Relaxed structures: Ru

In pure Ru, one Ru atom in 27 was replaced by Ni, Cu or Pd. All runs used one cell of 27 atoms, in which the atoms and the lattice relaxed.

Ni substituting for Ru in Ru (Fm-3m), 1 in 27, relaxed in r2SCAN:
{"group": "Fm-3m", "cell": {"a": 11.327}, "sites": [["Ni", "4a", 0, 0, 0], ["Ru", "24e", 0, 0, 0.3331], ["Ru", "32f", 0.1664, 0.1664, 0.3336], ["Ru", "48h", 0, 0.167, 0.167]]}

Ni substituting for Ru in Ru (Fm-3m), 1 in 27, relaxed in r2SCAN+rVV10:
{"group": "Fm-3m", "cell": {"a": 11.298}, "sites": [["Ni", "4a", 0, 0, 0], ["Ru", "24e", 0, 0, 0.3331], ["Ru", "32f", 0.1664, 0.1664, 0.3336], ["Ru", "48h", 0, 0.167, 0.167]]}

Cu substituting for Ru in Ru (Fm-3m), 1 in 27, relaxed in r2SCAN:
{"group": "Fm-3m", "cell": {"a": 11.341}, "sites": [["Cu", "4a", 0, 0, 0], ["Ru", "24e", 0, 0, 0.3329], ["Ru", "32f", 0.1664, 0.1664, 0.3336], ["Ru", "48h", 0, 0.1685, 0.1685]]}

Cu substituting for Ru in Ru (Fm-3m), 1 in 27, relaxed in PBEsol:
{"group": "Fm-3m", "cell": {"a": 11.292}, "sites": [["Cu", "4a", 0, 0, 0], ["Ru", "24e", 0, 0, 0.333], ["Ru", "32f", 0.1664, 0.1664, 0.3336], ["Ru", "48h", 0, 0.1683, 0.1683]]}

Cu substituting for Ru in Ru (Fm-3m), 1 in 27, relaxed in r2SCAN+rVV10:
{"group": "Fm-3m", "cell": {"a": 11.311}, "sites": [["Cu", "4a", 0, 0, 0], ["Ru", "24e", 0, 0, 0.333], ["Ru", "32f", 0.1664, 0.1664, 0.3336], ["Ru", "48h", 0, 0.1684, 0.1684]]}

Pd substituting for Ru in Ru (Fm-3m), 1 in 27, relaxed in r2SCAN:
{"group": "Fm-3m", "cell": {"a": 11.366}, "sites": [["Pd", "4a", 0, 0, 0], ["Ru", "24e", 0, 0, 0.3329], ["Ru", "32f", 0.1662, 0.1662, 0.3338], ["Ru", "48h", 0, 0.169, 0.169]]}

Pd substituting for Ru in Ru (Fm-3m), 1 in 27, relaxed in PBEsol:
{"group": "Fm-3m", "cell": {"a": 11.315}, "sites": [["Pd", "4a", 0, 0, 0], ["Ru", "24e", 0, 0, 0.333], ["Ru", "32f", 0.1663, 0.1663, 0.3337], ["Ru", "48h", 0, 0.1687, 0.1687]]}

Pd substituting for Ru in Ru (Fm-3m), 1 in 27, relaxed in r2SCAN+rVV10:
{"group": "Fm-3m", "cell": {"a": 11.336}, "sites": [["Pd", "4a", 0, 0, 0], ["Ru", "24e", 0, 0, 0.3329], ["Ru", "32f", 0.1663, 0.1663, 0.3337], ["Ru", "48h", 0, 0.1689, 0.1689]]}
